Relaxed structures from a DFT study of interstitial Na in Y3Al5O12 (Ia-3d)

They can include metastable forms and reference structures, such as a clean host or a free molecule. Learned potentials proposed many of the starting structures, and made any amorphous part.

A periodic cell (Al20NaO48Y12, net moment 1 μB), relaxed in DD-RSH-CAM:
81
Lattice="6.0052 6.0052 -6.0052 6.0052 6.0052 6.0052 6.0052 -6.0052 -6.0052" pbc="T T T"
O 11.698 0.5 -10.306
Al 10.971 -1.008 -9.737
O 13.22 2.428 -8.653
Na 10.954 1.17 -8.451
O 8.993 1.384 -8.216
Al 12.105 3.096 -7.473
O 8.305 3.515 -7.163
O 7.787 -0.408 -6.591
O 6.613 -4.152 -6.385
O 11.539 1.783 -6.417
O 12.637 4.267 -6.335
Y 14.9 4.512 -6.06
Al 6.081 -5.889 -6.045
Al 9.044 -1.484 -6.044
Y 8.951 1.523 -6.031
Al 9.045 4.547 -5.979
O 6.646 1.757 -5.718
O 10.263 -0.319 -5.506
O 5.437 4.224 -5.361
O 7.854 5.705 -5.407
O 13.787 6.411 -5.436
O 8.481 -2.601 -4.804
O 14.387 2.608 -4.83
O 9.667 3.357 -4.829
Y 5.947 -2.842 -4.524
Al 6.139 2.83 -4.5
Y 12.003 3.024 -4.498
O 6.428 -0.551 -4.235
O 12.371 0.596 -4.164
O 11.676 5.441 -4.225
O 15.287 4.742 -3.722
O 8.677 1.208 -3.582
O 9.431 7.262 -3.58
O 4.835 2.563 -3.378
O 7.327 3.499 -3.427
O 13.118 8.519 -3.388
Y 4.507 -0.121 -3.063
Al 9.015 -2.969 -3.034
Al 7.519 0.027 -3.002
Y 10.492 0.015 -2.979
Al 9.071 3.006 -2.995
Al 14.97 2.964 -3.019
Y 7.623 6.018 -3.018
Al 10.562 6.032 -3.018
Y 13.579 6.025 -2.992
Al 14.878 9.047 -2.949
O 13.22 3.579 -2.674
O 10.822 2.403 -2.642
O 4.788 -2.463 -2.534
O 9.424 4.81 -2.473
O 8.617 -1.2 -2.4
O 2.665 1.202 -2.432
O 5.708 5.153 -2.12
O 6.374 0.608 -1.812
O 11.677 6.631 -1.809
Y 6.101 2.98 -1.498
Al 12.027 3.027 -1.526
Y 12.016 9.018 -1.529
O 3.568 3.372 -1.253
O 8.486 2.655 -1.185
O 9.613 8.688 -1.213
O 4.25 -0.342 -0.574
O 10.226 0.33 -0.574
O 7.811 6.351 -0.605
O 11.418 4.249 -0.442
Al 6 0.058 0.013
Y 3.046 1.545 -0.017
Al 9.035 1.5 0.028
Al 12.027 5.994 -0.05
Al 9.017 7.515 -0.031
Y 9.116 4.502 0.109
Al 6.077 6.022 0.107
O 6.562 4.256 0.343
O 5.399 1.841 0.357
O 10.261 6.449 0.569
O 9.591 2.573 1.291
Al 5.94 3.077 1.48
O 8.575 4.787 2.436
O 4.771 3.683 2.646
Al 7.502 6.015 3.049
O 6.348 5.437 4.259

A periodic cell (Al20NaO48Y12, charge -1), relaxed in DD-RSH-CAM:
81
Lattice="6.0052 6.0052 -6.0052 6.0052 6.0052 6.0052 6.0052 -6.0052 -6.0052" pbc="T T T"
O 11.666 0.476 -10.195
Al 10.495 -0.012 -9.007
O 13.181 2.517 -8.681
O 9.357 1.2 -8.417
Al 11.995 3.001 -7.508
O 8.383 3.347 -7.203
O 7.793 -0.364 -6.611
O 11.407 1.789 -6.37
O 12.623 4.186 -6.362
O 6.477 -4.187 -6.347
Al 9.006 -1.503 -6.023
Al 11.973 -0.018 -5.977
Y 9 1.493 -6.012
Al 9.01 4.491 -6.016
Y 15.005 4.497 -6.012
Al 12.045 5.966 -6.022
O 6.604 1.79 -5.665
O 7.823 5.663 -5.525
O 10.193 -0.358 -5.398
O 13.802 6.348 -5.405
O 8.52 -2.675 -4.836
O 14.399 2.645 -4.809
O 9.597 3.35 -4.805
Na 7.498 -4.507 -4.512
Y 5.738 -2.746 -4.509
Al 6.005 2.997 -4.535
Y 12.005 2.993 -4.513
O 6.397 -0.567 -4.249
O 12.353 0.596 -4.217
O 11.647 5.4 -4.216
O 8.652 1.197 -3.617
O 15.356 4.806 -3.629
O 9.331 7.173 -3.492
O 4.776 2.446 -3.441
O 7.235 3.552 -3.409
O 13.21 8.395 -3.359
Al 15.016 3.025 -3.05
Y 4.498 0.029 -3.034
Al 7.523 -0.012 -3.019
Y 10.501 -0.007 -3.012
Al 9.032 2.953 -2.999
Al 10.507 5.988 -3.005
Y 13.506 5.999 -3.012
Al 14.968 9.012 -2.979
Y 7.5 5.729 -2.757
O 10.813 2.376 -2.661
O 13.209 3.593 -2.655
O 4.728 -2.412 -2.576
O 2.593 1.232 -2.45
O 8.667 -1.208 -2.433
O 9.434 4.725 -2.412
O 6.429 0.539 -1.788
O 11.652 6.614 -1.819
O 5.566 5.399 -1.743
Y 6.022 2.956 -1.51
Al 11.998 3.005 -1.514
Y 12.005 9.001 -1.511
O 3.593 3.431 -1.28
O 8.454 2.571 -1.226
O 9.577 8.664 -1.208
O 4.268 -0.445 -0.604
O 10.2 0.329 -0.586
O 7.762 6.394 -0.573
O 11.404 4.266 -0.441
Y 3.265 1.492 -0.271
Al 11.986 -0.022 -0.025
Al 9.004 1.473 0.001
Y 8.968 4.498 0.025
Al 11.992 6.037 -0.038
Al 8.991 7.52 -0.012
O 11.427 10.2 0.327
O 5.441 1.755 0.395
O 6.549 4.214 0.416
O 10.219 6.423 0.542
O 9.563 2.599 1.231
Al 5.998 2.988 1.516
O 8.575 4.778 2.443
O 4.8 3.572 2.659
Al 3.012 3.011 3.011
Al 7.478 6.005 2.996
O 6.334 5.422 4.195

A periodic cell (Al20NaO48Y12, charge +1), relaxed in HSE06:
81
Lattice="6.0052 6.0052 -6.0052 6.0052 6.0052 6.0052 6.0052 -6.0052 -6.0052" pbc="T T T"
O 11.692 0.591 -10.325
Al 10.951 -0.92 -9.768
O 13.227 2.399 -8.649
Na 10.982 1.161 -8.398
O 9.015 1.379 -8.226
Al 12.103 3.12 -7.482
O 8.316 3.512 -7.18
O 7.772 -0.416 -6.576
O 6.647 -4.16 -6.398
O 11.52 1.806 -6.406
O 12.648 4.283 -6.336
Al 6.088 -5.894 -6.069
Y 14.898 4.503 -6.062
Al 9.043 -1.488 -6.048
Y 8.941 1.524 -6.034
Al 9.044 4.543 -5.982
O 6.631 1.749 -5.711
O 10.269 -0.324 -5.504
O 7.845 5.698 -5.39
O 13.8 6.422 -5.406
O 5.416 4.24 -5.337
O 8.441 -2.611 -4.802
O 14.371 2.597 -4.82
O 9.666 3.363 -4.816
Y 6.037 -2.938 -4.531
Al 6.118 2.821 -4.484
Y 11.995 3.034 -4.492
O 6.347 -0.601 -4.209
O 12.374 0.603 -4.16
O 11.663 5.422 -4.231
O 15.288 4.725 -3.73
O 8.656 1.184 -3.615
O 9.429 7.253 -3.595
O 4.817 2.417 -3.375
O 7.319 3.501 -3.422
O 13.14 8.531 -3.396
Al 9.026 -2.982 -3.022
Y 4.5 -0.007 -2.98
Al 7.5 0.002 -3.012
Y 10.487 0.011 -2.982
Al 9.056 2.983 -3.005
Al 14.962 2.962 -3.015
Y 7.625 5.997 -3.029
Al 10.563 6.026 -3.012
Y 13.582 6.023 -2.99
O 13.211 3.603 -2.657
O 4.813 -2.433 -2.6
O 10.807 2.386 -2.632
O 8.605 -1.218 -2.391
O 2.643 1.204 -2.39
O 9.417 4.803 -2.426
O 5.705 5.141 -2.162
O 6.38 0.618 -1.798
O 11.672 6.625 -1.797
Y 6.066 2.982 -1.511
Al 12.011 3.032 -1.517
Y 12.022 9.012 -1.529
O 3.6 3.366 -1.254
O 8.454 2.646 -1.195
O 9.637 8.671 -1.206
O 4.249 -0.338 -0.605
O 10.233 0.329 -0.584
O 7.791 6.358 -0.632
O 11.382 4.217 -0.375
Al 6.015 0.063 0.024
Y 3.052 1.539 -0.007
Al 9.047 1.51 0.033
Y 9.027 4.501 0.009
Al 12.008 5.981 -0.036
Al 9.018 7.502 -0.019
Al 6.073 6.046 0.124
O 6.592 4.263 0.327
O 5.39 1.84 0.354
O 10.227 6.374 0.588
O 9.631 2.649 1.255
Al 5.948 3.079 1.475
O 8.644 4.816 2.396
O 4.766 3.689 2.635
Al 8.902 3.052 3.036
Al 7.509 6 3.043
O 6.356 5.403 4.254

A periodic cell (Al20NaO48Y12, charge +1), relaxed in DD-RSH-CAM:
81
Lattice="6.0052 6.0052 -6.0052 6.0052 6.0052 6.0052 6.0052 -6.0052 -6.0052" pbc="T T T"
O 11.696 0.573 -10.328
Al 10.951 -0.935 -9.78
O 13.231 2.415 -8.652
Na 10.96 1.161 -8.416
O 8.995 1.389 -8.237
Al 12.106 3.108 -7.483
O 8.322 3.518 -7.175
O 7.774 -0.414 -6.565
O 6.63 -4.153 -6.394
O 11.537 1.797 -6.417
O 12.636 4.272 -6.334
Al 6.088 -5.884 -6.063
Y 14.89 4.503 -6.062
Al 9.044 -1.485 -6.046
Y 8.936 1.523 -6.035
Al 9.043 4.546 -5.98
O 6.616 1.751 -5.714
O 10.27 -0.324 -5.519
O 7.852 5.705 -5.402
O 13.801 6.421 -5.415
O 5.432 4.236 -5.323
O 8.454 -2.607 -4.801
O 14.382 2.593 -4.822
O 9.66 3.361 -4.823
Y 6.05 -2.925 -4.53
Al 6.117 2.819 -4.484
Y 11.994 3.03 -4.493
O 6.349 -0.59 -4.204
O 12.373 0.591 -4.154
O 11.667 5.441 -4.228
O 15.289 4.724 -3.723
O 8.663 1.179 -3.597
O 9.429 7.254 -3.584
O 4.822 2.433 -3.373
O 7.327 3.471 -3.426
O 13.132 8.558 -3.398
Y 4.503 -0.015 -2.97
Al 7.504 0.003 -3.009
Y 10.487 0.011 -2.971
Al 9.057 2.983 -3.009
Al 14.958 2.962 -3.014
Y 7.62 6 -3.034
Al 10.558 6.026 -3.013
Y 13.579 6.014 -2.988
O 13.207 3.59 -2.662
O 4.824 -2.446 -2.598
O 10.808 2.402 -2.634
O 8.609 -1.215 -2.4
O 2.647 1.204 -2.407
O 9.414 4.805 -2.443
O 5.704 5.131 -2.189
O 6.381 0.602 -1.798
O 11.676 6.61 -1.804
Y 6.078 2.983 -1.516
Al 12.01 3.033 -1.518
Y 12.025 9.011 -1.534
O 3.574 3.369 -1.252
O 8.469 2.647 -1.192
O 9.628 8.673 -1.2
O 4.252 -0.338 -0.59
O 10.231 0.331 -0.569
O 7.794 6.353 -0.615
O 11.397 4.219 -0.377
Al 6.015 0.063 0.028
Y 3.059 1.544 -0.007
Al 9.046 1.51 0.035
Y 9.031 4.5 0.012
Al 12.008 5.981 -0.041
Al 9.019 7.501 -0.02
Al 6.074 6.044 0.137
O 6.575 4.266 0.327
O 5.401 1.845 0.353
O 10.227 6.373 0.572
O 9.612 2.649 1.253
Al 5.943 3.085 1.471
O 8.646 4.815 2.42
O 4.765 3.678 2.637
Al 3.024 3.025 2.987
Al 8.886 3.054 3.041
Al 7.511 6.001 3.046
O 6.356 5.42 4.257
